Relaxed structures: ZrTiPd2Cu2In2

In ZrTiPd2Cu2In2, every Pd atom was replaced by Zn or Ag. Each began in the structure of ZrTiPd2Cu2In2, and the atoms and the lattice relaxed within its symmetry.

ZrTiPd2Cu2In2 (P-4m2), relaxed in vdW-DF3-opt2 (Quantum ESPRESSO) (doubtful: the k-mesh, or the interpolation on it, may be too coarse):
{"group": "P-4m2", "cell": {"a": 4.502, "c": 6.453}, "sites": [["Cu", "2g", 0, 0.5, 0.7359], ["In", "1b", 0.5, 0.5, 0], ["In", "1d", 0, 0, 0.5], ["Pd", "2g", 0, 0.5, 0.2601], ["Ti", "1c", 0.5, 0.5, 0.5], ["Zr", "1a", 0, 0, 0]]}

ZrTiPd2Cu2In2 (P-4m2), relaxed in AM05 (VASP) (doubtful: the k-mesh, or the interpolation on it, may be too coarse):
{"group": "P-4m2", "cell": {"a": 4.479, "c": 6.415}, "sites": [["Cu", "2g", 0, 0.5, 0.7359], ["In", "1b", 0.5, 0.5, 0], ["In", "1d", 0, 0, 0.5], ["Pd", "2g", 0, 0.5, 0.2599], ["Ti", "1c", 0.5, 0.5, 0.5], ["Zr", "1a", 0, 0, 0]]}

ZrTiPd2Cu2In2 (P-4m2), relaxed in r2SCAN+SOC (our DFT code) (doubtful: the k-mesh, or the interpolation on it, may be too coarse):
{"group": "P-4m2", "cell": {"a": 4.507, "c": 6.461}, "sites": [["Cu", "2g", 0, 0.5, 0.7351], ["In", "1b", 0.5, 0.5, 0], ["In", "1d", 0, 0, 0.5], ["Pd", "2g", 0, 0.5, 0.2606], ["Ti", "1c", 0.5, 0.5, 0.5], ["Zr", "1a", 0, 0, 0]]}

ZrTiPd2Cu2In2 (P-4m2), relaxed in HSE03+SOC (our DFT code) (doubtful: the k-mesh, or the interpolation on it, may be too coarse):
{"group": "P-4m2", "cell": {"a": 4.541, "c": 6.407}, "sites": [["Cu", "2g", 0, 0.5, 0.7351], ["In", "1b", 0.5, 0.5, 0], ["In", "1d", 0, 0, 0.5], ["Pd", "2g", 0, 0.5, 0.2601], ["Ti", "1c", 0.5, 0.5, 0.5], ["Zr", "1a", 0, 0, 0]]}

ZrTiPd2Cu2In2 (P-4m2), relaxed in LDA (SIESTA) (doubtful: the k-mesh, or the interpolation on it, may be too coarse):
{"group": "P-4m2", "cell": {"a": 4.443, "c": 6.361}, "sites": [["Cu", "2g", 0, 0.5, 0.7371], ["In", "1b", 0.5, 0.5, 0], ["In", "1d", 0, 0, 0.5], ["Pd", "2g", 0, 0.5, 0.2603], ["Ti", "1c", 0.5, 0.5, 0.5], ["Zr", "1a", 0, 0, 0]]}

ZrTiZn2Cu2In2 (P-4m2), relaxed in PBEsol (our DFT code):
{"group": "P-4m2", "cell": {"a": 4.486, "c": 6.381}, "sites": [["Cu", "2g", 0, 0.5, 0.7369], ["In", "1b", 0.5, 0.5, 0], ["In", "1d", 0, 0, 0.5], ["Ti", "1c", 0.5, 0.5, 0.5], ["Zn", "2g", 0, 0.5, 0.2635], ["Zr", "1a", 0, 0, 0]]}

ZrTiZn2Cu2In2 (P-4m2), relaxed in vdW-DF3-opt2 (Quantum ESPRESSO):
{"group": "P-4m2", "cell": {"a": 4.508, "c": 6.413}, "sites": [["Cu", "2g", 0, 0.5, 0.7371], ["In", "1b", 0.5, 0.5, 0], ["In", "1d", 0, 0, 0.5], ["Ti", "1c", 0.5, 0.5, 0.5], ["Zn", "2g", 0, 0.5, 0.2635], ["Zr", "1a", 0, 0, 0]]}

ZrTiZn2Cu2In2 (P-4m2), relaxed in AM05 (VASP):
{"group": "P-4m2", "cell": {"a": 4.487, "c": 6.386}, "sites": [["Cu", "2g", 0, 0.5, 0.7372], ["In", "1b", 0.5, 0.5, 0], ["In", "1d", 0, 0, 0.5], ["Ti", "1c", 0.5, 0.5, 0.5], ["Zn", "2g", 0, 0.5, 0.2633], ["Zr", "1a", 0, 0, 0]]}

ZrTiZn2Cu2In2 (P-4m2), relaxed in r2SCAN+SOC (our DFT code):
{"group": "P-4m2", "cell": {"a": 4.518, "c": 6.417}, "sites": [["Cu", "2g", 0, 0.5, 0.7357], ["In", "1b", 0.5, 0.5, 0], ["In", "1d", 0, 0, 0.5], ["Ti", "1c", 0.5, 0.5, 0.5], ["Zn", "2g", 0, 0.5, 0.2642], ["Zr", "1a", 0, 0, 0]]}

ZrTiZn2Cu2In2 (P-4m2), relaxed in HSE06 (our DFT code) (doubtful: differences from other cells or methods may come from unequal k-meshes, smearings or other settings):
{"group": "P-4m2", "cell": {"a": 4.546, "c": 6.429}, "sites": [["Cu", "2g", 0, 0.5, 0.7359], ["In", "1b", 0.5, 0.5, 0], ["In", "1d", 0, 0, 0.5], ["Ti", "1c", 0.5, 0.5, 0.5], ["Zn", "2g", 0, 0.5, 0.2642], ["Zr", "1a", 0, 0, 0]]}

ZrTiZn2Cu2In2 (P-4m2), relaxed in HSE03+SOC (our DFT code) (doubtful: differences from other cells or methods may come from unequal k-meshes, smearings or other settings):
{"group": "P-4m2", "cell": {"a": 4.55, "c": 6.437}, "sites": [["Cu", "2g", 0, 0.5, 0.736], ["In", "1b", 0.5, 0.5, 0], ["In", "1d", 0, 0, 0.5], ["Ti", "1c", 0.5, 0.5, 0.5], ["Zn", "2g", 0, 0.5, 0.2641], ["Zr", "1a", 0, 0, 0]]}

ZrTiZn2Cu2In2 (P-4m2), relaxed in LDA (SIESTA):
{"group": "P-4m2", "cell": {"a": 4.432, "c": 6.304}, "sites": [["Cu", "2g", 0, 0.5, 0.736], ["In", "1b", 0.5, 0.5, 0], ["In", "1d", 0, 0, 0.5], ["Ti", "1c", 0.5, 0.5, 0.5], ["Zn", "2g", 0, 0.5, 0.2635], ["Zr", "1a", 0, 0, 0]]}

ZrTiAg2Cu2In2 (P-4m2), relaxed in PBEsol (our DFT code):
{"group": "P-4m2", "cell": {"a": 4.54, "c": 6.529}, "sites": [["Ag", "2g", 0, 0.5, 0.2612], ["Cu", "2g", 0, 0.5, 0.7389], ["In", "1b", 0.5, 0.5, 0], ["In", "1d", 0, 0, 0.5], ["Ti", "1c", 0.5, 0.5, 0.5], ["Zr", "1a", 0, 0, 0]]}

ZrTiAg2Cu2In2 (P-4m2), relaxed in vdW-DF3-opt2 (Quantum ESPRESSO):
{"group": "P-4m2", "cell": {"a": 4.565, "c": 6.569}, "sites": [["Ag", "2g", 0, 0.5, 0.2613], ["Cu", "2g", 0, 0.5, 0.7392], ["In", "1b", 0.5, 0.5, 0], ["In", "1d", 0, 0, 0.5], ["Ti", "1c", 0.5, 0.5, 0.5], ["Zr", "1a", 0, 0, 0]]}

ZrTiAg2Cu2In2 (P-4m2), relaxed in AM05 (VASP):
{"group": "P-4m2", "cell": {"a": 4.54, "c": 6.527}, "sites": [["Ag", "2g", 0, 0.5, 0.2611], ["Cu", "2g", 0, 0.5, 0.7389], ["In", "1b", 0.5, 0.5, 0], ["In", "1d", 0, 0, 0.5], ["Ti", "1c", 0.5, 0.5, 0.5], ["Zr", "1a", 0, 0, 0]]}

ZrTiAg2Cu2In2 (P-4m2), relaxed in r2SCAN+SOC (our DFT code):
{"group": "P-4m2", "cell": {"a": 4.57, "c": 6.584}, "sites": [["Ag", "2g", 0, 0.5, 0.262], ["Cu", "2g", 0, 0.5, 0.7384], ["In", "1b", 0.5, 0.5, 0], ["In", "1d", 0, 0, 0.5], ["Ti", "1c", 0.5, 0.5, 0.5], ["Zr", "1a", 0, 0, 0]]}

ZrTiAg2Cu2In2 (P-4m2), relaxed in HSE06 (our DFT code) (doubtful: differences from other cells or methods may come from unequal k-meshes, smearings or other settings):
{"group": "P-4m2", "cell": {"a": 4.571, "c": 6.635}, "sites": [["Ag", "2g", 0, 0.5, 0.2616], ["Cu", "2g", 0, 0.5, 0.7377], ["In", "1b", 0.5, 0.5, 0], ["In", "1d", 0, 0, 0.5], ["Ti", "1c", 0.5, 0.5, 0.5], ["Zr", "1a", 0, 0, 0]]}

ZrTiAg2Cu2In2 (P-4m2), relaxed in HSE03+SOC (our DFT code) (doubtful: differences from other cells or methods may come from unequal k-meshes, smearings or other settings):
{"group": "P-4m2", "cell": {"a": 4.573, "c": 6.646}, "sites": [["Ag", "2g", 0, 0.5, 0.2616], ["Cu", "2g", 0, 0.5, 0.7378], ["In", "1b", 0.5, 0.5, 0], ["In", "1d", 0, 0, 0.5], ["Ti", "1c", 0.5, 0.5, 0.5], ["Zr", "1a", 0, 0, 0]]}

ZrTiAg2Cu2In2 (P-4m2), relaxed in LDA (SIESTA):
{"group": "P-4m2", "cell": {"a": 4.497, "c": 6.465}, "sites": [["Ag", "2g", 0, 0.5, 0.2613], ["Cu", "2g", 0, 0.5, 0.7395], ["In", "1b", 0.5, 0.5, 0], ["In", "1d", 0, 0, 0.5], ["Ti", "1c", 0.5, 0.5, 0.5], ["Zr", "1a", 0, 0, 0]]}

ZrTiAg2Cu2In2 (P-4m2), held on the lattice of ZrTiPd2Cu2In2, relaxed in r2SCAN (our DFT code) (doubtful: the k-mesh, or the interpolation on it, may be too coarse):
{"group": "P-4m2", "cell": {"a": 4.509, "c": 6.459}, "sites": [["Ag", "2g", 0, 0.5, 0.2619], ["Cu", "2g", 0, 0.5, 0.7386], ["In", "1b", 0.5, 0.5, 0], ["In", "1d", 0, 0, 0.5], ["Ti", "1c", 0.5, 0.5, 0.5], ["Zr", "1a", 0, 0, 0]]}

ZrTiAg2Cu2In2 (P-4m2), held on the lattice of ZrTiPd2Cu2In2, relaxed in PBEsol (our DFT code) (doubtful: the k-mesh, or the interpolation on it, may be too coarse):
{"group": "P-4m2", "cell": {"a": 4.479, "c": 6.417}, "sites": [["Ag", "2g", 0, 0.5, 0.2612], ["Cu", "2g", 0, 0.5, 0.739], ["In", "1b", 0.5, 0.5, 0], ["In", "1d", 0, 0, 0.5], ["Ti", "1c", 0.5, 0.5, 0.5], ["Zr", "1a", 0, 0, 0]]}

ZrTiAg2Cu2In2 (P-4m2), held on the lattice of ZrTiPd2Cu2In2, relaxed in vdW-DF3-opt2 (Quantum ESPRESSO) (doubtful: the k-mesh, or the interpolation on it, may be too coarse):
{"group": "P-4m2", "cell": {"a": 4.502, "c": 6.453}, "sites": [["Ag", "2g", 0, 0.5, 0.2613], ["Cu", "2g", 0, 0.5, 0.7391], ["In", "1b", 0.5, 0.5, 0], ["In", "1d", 0, 0, 0.5], ["Ti", "1c", 0.5, 0.5, 0.5], ["Zr", "1a", 0, 0, 0]]}

ZrTiAg2Cu2In2 (P-4m2), held on the lattice of ZrTiPd2Cu2In2, relaxed in AM05 (VASP) (doubtful: the k-mesh, or the interpolation on it, may be too coarse):
{"group": "P-4m2", "cell": {"a": 4.479, "c": 6.414}, "sites": [["Ag", "2g", 0, 0.5, 0.2611], ["Cu", "2g", 0, 0.5, 0.7392], ["In", "1b", 0.5, 0.5, 0], ["In", "1d", 0, 0, 0.5], ["Ti", "1c", 0.5, 0.5, 0.5], ["Zr", "1a", 0, 0, 0]]}

ZrTiAg2Cu2In2 (P-4m2), held on the lattice of ZrTiPd2Cu2In2, relaxed in r2SCAN+SOC (our DFT code) (doubtful: the k-mesh, or the interpolation on it, may be too coarse):
{"group": "P-4m2", "cell": {"a": 4.507, "c": 6.461}, "sites": [["Ag", "2g", 0, 0.5, 0.2619], ["Cu", "2g", 0, 0.5, 0.7386], ["In", "1b", 0.5, 0.5, 0], ["In", "1d", 0, 0, 0.5], ["Ti", "1c", 0.5, 0.5, 0.5], ["Zr", "1a", 0, 0, 0]]}

ZrTiAg2Cu2In2 (P-4m2), held on the lattice of ZrTiPd2Cu2In2, relaxed in HSE06 (our DFT code) (doubtful: the k-mesh, or the interpolation on it, may be too coarse):
{"group": "P-4m2", "cell": {"a": 4.54, "c": 6.393}, "sites": [["Ag", "2g", 0, 0.5, 0.2617], ["Cu", "2g", 0, 0.5, 0.738], ["In", "1b", 0.5, 0.5, 0], ["In", "1d", 0, 0, 0.5], ["Ti", "1c", 0.5, 0.5, 0.5], ["Zr", "1a", 0, 0, 0]]}

ZrTiAg2Cu2In2 (P-4m2), held on the lattice of ZrTiPd2Cu2In2, relaxed in HSE03+SOC (our DFT code) (doubtful: the k-mesh, or the interpolation on it, may be too coarse):
{"group": "P-4m2", "cell": {"a": 4.541, "c": 6.407}, "sites": [["Ag", "2g", 0, 0.5, 0.2617], ["Cu", "2g", 0, 0.5, 0.7381], ["In", "1b", 0.5, 0.5, 0], ["In", "1d", 0, 0, 0.5], ["Ti", "1c", 0.5, 0.5, 0.5], ["Zr", "1a", 0, 0, 0]]}

ZrTiAg2Cu2In2 (P-4m2), held on the lattice of ZrTiPd2Cu2In2, relaxed in LDA (SIESTA) (doubtful: the k-mesh, or the interpolation on it, may be too coarse):
{"group": "P-4m2", "cell": {"a": 4.443, "c": 6.36}, "sites": [["Ag", "2g", 0, 0.5, 0.2613], ["Cu", "2g", 0, 0.5, 0.7394], ["In", "1b", 0.5, 0.5, 0], ["In", "1d", 0, 0, 0.5], ["Ti", "1c", 0.5, 0.5, 0.5], ["Zr", "1a", 0, 0, 0]]}
